Relaxed structures: Mn2CoNiSb2

Biaxial strain was applied to Mn2CoNiSb2 in the (11-20) plane. Positive strain is tensile. Indices refer to the conventional cell of the ordered crystal (R3m). On the cubic axes of the simpler crystal in which Co and Ni aren't told apart, (11-20) is of the type {110}. The atoms and the rest of the lattice relaxed, so that the only stress is the imposed one.

Mn2CoNiSb2 (R3m), spin-polarized, relaxed in PBE (VASP):
{"group": "R3m", "cell": {"a": 4.135, "c": 20.353}, "sites": [["Co", "3a", 0, 0, 0.6251], ["Mn", "3a", 0, 0, 0.2511], ["Mn", "3a", 0, 0, 0.7488], ["Ni", "3a", 0, 0, 0.1248], ["Sb", "3a", 0, 0, 0.5013], ["Sb", "3a", 0, 0, 0.999]]}

Mn2CoNiSb2 (R3m), -1.6% biaxial strain in the (11-20) plane, spin-polarized, relaxed in PBE (VASP):
{"group": "Cm", "cell": {"a": 7.048, "b": 4.192, "c": 7.077, "beta": 109.39}, "sites": [["Co", "2a", 0.1242, 0.5, 0.8759], ["Mn", "2a", 0.2473, 0.5, 0.2475], ["Mn", "2a", 0.2504, 0, 0.7541], ["Ni", "2a", 0.1246, 0, 0.3747], ["Sb", "2a", 0.0003, 0, 0.9955], ["Sb", "2a", 0.0033, 0.5, 0.5023]]}

Mn2CoNiSb2 (R3m), -0.8% biaxial strain in the (11-20) plane, spin-polarized, relaxed in PBE (VASP):
{"group": "Cm", "cell": {"a": 7.105, "b": 4.163, "c": 7.135, "beta": 109.39}, "sites": [["Co", "2a", 0.1246, 0.5, 0.8755], ["Mn", "2a", 0.248, 0.5, 0.247], ["Mn", "2a", 0.2507, 0, 0.7537], ["Ni", "2a", 0.1247, 0, 0.3745], ["Sb", "2a", 0.0023, 0.5, 0.5031], ["Sb", "2a", 0.4997, 0.5, 0.9962]]}

Mn2CoNiSb2 (R3m), +0.8% biaxial strain in the (11-20) plane, spin-polarized, relaxed in PBE (VASP):
{"group": "Cm", "cell": {"a": 7.22, "b": 4.107, "c": 7.25, "beta": 109.39}, "sites": [["Co", "2a", 0.1255, 0.5, 0.8749], ["Mn", "2a", 0.2497, 0.5, 0.2459], ["Mn", "2a", 0.2515, 0, 0.7527], ["Ni", "2a", 0.1248, 0, 0.3741], ["Sb", "2a", 0.0003, 0.5, 0.5047], ["Sb", "2a", 0.4983, 0.5, 0.9977]]}

Mn2CoNiSb2 (R3m), +1.6% biaxial strain in the (11-20) plane, spin-polarized, relaxed in PBE (VASP):
{"group": "Cm", "cell": {"a": 7.277, "b": 4.079, "c": 7.307, "beta": 109.39}, "sites": [["Co", "2a", 0.1258, 0.5, 0.8747], ["Mn", "2a", 0.2506, 0.5, 0.2451], ["Mn", "2a", 0.2519, 0, 0.7521], ["Ni", "2a", 0.1248, 0, 0.3739], ["Sb", "2a", 0.4976, 0.5, 0.9985], ["Sb", "2a", 0.4992, 0, 0.5056]]}

Mn2CoNiSb2 (R3m), +1.6% biaxial strain in the (11-20) plane, other dimensions held, spin-polarized, relaxed in PBE (VASP):
{"group": "Cm", "cell": {"a": 7.277, "b": 4.135, "c": 7.307, "beta": 109.39}, "sites": [["Co", "2a", 0.1255, 0.5, 0.8749], ["Mn", "2a", 0.2498, 0.5, 0.2458], ["Mn", "2a", 0.2515, 0, 0.7527], ["Ni", "2a", 0.1248, 0, 0.3741], ["Sb", "2a", 0.0003, 0.5, 0.5049], ["Sb", "2a", 0.4982, 0.5, 0.9976]]}
